Relaxed structures: Al4PAs3

A uniaxial stress strained Al4PAs3 along [001]. Positive strain is tensile. The atoms and the rest of the lattice relaxed, so that the only stress is the imposed one.

Al4PAs3 (Pmm2), relaxed in r2SCAN (VASP):
{"group": "Pmm2", "cell": {"a": 3.979, "b": 7.959, "c": 5.618}, "sites": [["Al", "1c", 0.5, 0, 0.4962], ["Al", "1d", 0.5, 0.5, 0.512], ["Al", "2g", 0, 0.2564, 0.9958], ["As", "1a", 0, 0, 0.7504], ["As", "2h", 0.5, 0.2537, 0.25], ["P", "1b", 0, 0.5, 0.7498]]}

Al4PAs3 (Pmm2), relaxed in LDA (Quantum ESPRESSO):
{"group": "Pmm2", "cell": {"a": 3.951, "b": 7.904, "c": 5.574}, "sites": [["Al", "1c", 0.5, 0, 0.496], ["Al", "1d", 0.5, 0.5, 0.5124], ["Al", "2g", 0, 0.2566, 0.9957], ["As", "1a", 0, 0, 0.7505], ["As", "2h", 0.5, 0.2539, 0.25], ["P", "1b", 0, 0.5, 0.7496]]}

Al4PAs3 (Pmm2), -1.5% uniaxial strain along [001], relaxed in r2SCAN (VASP):
{"group": "Pmm2", "cell": {"a": 3.999, "b": 7.999, "c": 5.534}, "sites": [["Al", "1c", 0.5, 0, 0.4962], ["Al", "1d", 0.5, 0.5, 0.5121], ["Al", "2g", 0, 0.2564, 0.9957], ["As", "1a", 0, 0, 0.7505], ["As", "2h", 0.5, 0.2537, 0.25], ["P", "1b", 0, 0.5, 0.7497]]}

Al4PAs3 (Pmm2), -1.5% uniaxial strain along [001], relaxed in PBEsol (VASP):
{"group": "Pmm2", "cell": {"a": 4.002, "b": 8.006, "c": 5.534}, "sites": [["Al", "1c", 0.5, 0, 0.4959], ["Al", "1d", 0.5, 0.5, 0.5128], ["Al", "2g", 0, 0.2568, 0.9955], ["As", "1a", 0, 0, 0.7507], ["As", "2h", 0.5, 0.254, 0.25], ["P", "1b", 0, 0.5, 0.7494]]}

Al4PAs3 (Pmm2), -1.5% uniaxial strain along [001], relaxed in LDA (Quantum ESPRESSO):
{"group": "Pmm2", "cell": {"a": 3.972, "b": 7.945, "c": 5.491}, "sites": [["Al", "1c", 0.5, 0, 0.496], ["Al", "1d", 0.5, 0.5, 0.5126], ["Al", "2g", 0, 0.2566, 0.9956], ["As", "1a", 0, 0, 0.7507], ["As", "2h", 0.5, 0.2539, 0.25], ["P", "1b", 0, 0.5, 0.7495]]}

Al4PAs3 (Pmm2), -3% uniaxial strain along [001], relaxed in r2SCAN (VASP):
{"group": "Pmm2", "cell": {"a": 4.019, "b": 8.04, "c": 5.45}, "sites": [["Al", "1c", 0.5, 0, 0.4962], ["Al", "1d", 0.5, 0.5, 0.5122], ["Al", "2g", 0, 0.2565, 0.9957], ["As", "1a", 0, 0, 0.7507], ["As", "2h", 0.5, 0.2537, 0.25], ["P", "1b", 0, 0.5, 0.7495]]}

Al4PAs3 (Pmm2), -3% uniaxial strain along [001], relaxed in PBEsol (VASP):
{"group": "Pmm2", "cell": {"a": 4.024, "b": 8.049, "c": 5.449}, "sites": [["Al", "1c", 0.5, 0, 0.4959], ["Al", "1d", 0.5, 0.5, 0.513], ["Al", "2g", 0, 0.2568, 0.9954], ["As", "1a", 0, 0, 0.7509], ["As", "2h", 0.5, 0.2539, 0.25], ["P", "1b", 0, 0.5, 0.7493]]}

Al4PAs3 (Pmm2), -3% uniaxial strain along [001], relaxed in LDA (Quantum ESPRESSO):
{"group": "Pmm2", "cell": {"a": 3.993, "b": 7.987, "c": 5.407}, "sites": [["Al", "1c", 0.5, 0, 0.496], ["Al", "1d", 0.5, 0.5, 0.5128], ["Al", "2g", 0, 0.2566, 0.9955], ["As", "1a", 0, 0, 0.7508], ["As", "2h", 0.5, 0.2538, 0.25], ["P", "1b", 0, 0.5, 0.7493]]}

Al4PAs3 (Pmm2), -4.5% uniaxial strain along [001], relaxed in r2SCAN (VASP):
{"group": "Pmm2", "cell": {"a": 4.04, "b": 8.082, "c": 5.365}, "sites": [["Al", "1c", 0.5, 0, 0.4962], ["Al", "1d", 0.5, 0.5, 0.5125], ["Al", "2g", 0, 0.2565, 0.9956], ["As", "1a", 0, 0, 0.7508], ["As", "2h", 0.5, 0.2536, 0.25], ["P", "1b", 0, 0.5, 0.7494]]}

Al4PAs3 (Pmm2), -4.5% uniaxial strain along [001], relaxed in PBEsol (VASP):
{"group": "Pmm2", "cell": {"a": 4.045, "b": 8.093, "c": 5.365}, "sites": [["Al", "1c", 0.5, 0, 0.4959], ["Al", "1d", 0.5, 0.5, 0.5132], ["Al", "2g", 0, 0.2568, 0.9953], ["As", "1a", 0, 0, 0.751], ["As", "2h", 0.5, 0.2539, 0.2501], ["P", "1b", 0, 0.5, 0.7491]]}

Al4PAs3 (Pmm2), -4.5% uniaxial strain along [001], relaxed in LDA (Quantum ESPRESSO):
{"group": "Pmm2", "cell": {"a": 4.015, "b": 8.031, "c": 5.324}, "sites": [["Al", "1c", 0.5, 0, 0.4959], ["Al", "1d", 0.5, 0.5, 0.513], ["Al", "2g", 0, 0.2567, 0.9954], ["As", "1a", 0, 0, 0.7509], ["As", "2h", 0.5, 0.2538, 0.25], ["P", "1b", 0, 0.5, 0.7492]]}

Al4PAs3 (Pmm2), -4.5% uniaxial strain along [001], other dimensions held, relaxed in r2SCAN (VASP):
{"group": "Pmm2", "cell": {"a": 3.979, "b": 7.959, "c": 5.365}, "sites": [["Al", "1c", 0.5, 0, 0.496], ["Al", "1d", 0.5, 0.5, 0.5126], ["Al", "2g", 0, 0.2564, 0.9956], ["As", "1a", 0, 0, 0.7509], ["As", "2h", 0.5, 0.2537, 0.25], ["P", "1b", 0, 0.5, 0.7493]]}

Al4PAs3 (Pmm2), -4.5% uniaxial strain along [001], other dimensions held, relaxed in PBEsol (VASP):
{"group": "Pmm2", "cell": {"a": 3.982, "b": 7.965, "c": 5.365}, "sites": [["Al", "1c", 0.5, 0, 0.4958], ["Al", "1d", 0.5, 0.5, 0.5134], ["Al", "2g", 0, 0.2567, 0.9953], ["As", "1a", 0, 0, 0.7511], ["As", "2h", 0.5, 0.254, 0.2501], ["P", "1b", 0, 0.5, 0.749]]}

Al4PAs3 (Pmm2), -4.5% uniaxial strain along [001], other dimensions held, relaxed in LDA (Quantum ESPRESSO):
{"group": "Pmm2", "cell": {"a": 3.951, "b": 7.904, "c": 5.324}, "sites": [["Al", "1c", 0.5, 0, 0.4958], ["Al", "1d", 0.5, 0.5, 0.5132], ["Al", "2g", 0, 0.2566, 0.9954], ["As", "1a", 0, 0, 0.751], ["As", "2h", 0.5, 0.2539, 0.2501], ["P", "1b", 0, 0.5, 0.7491]]}
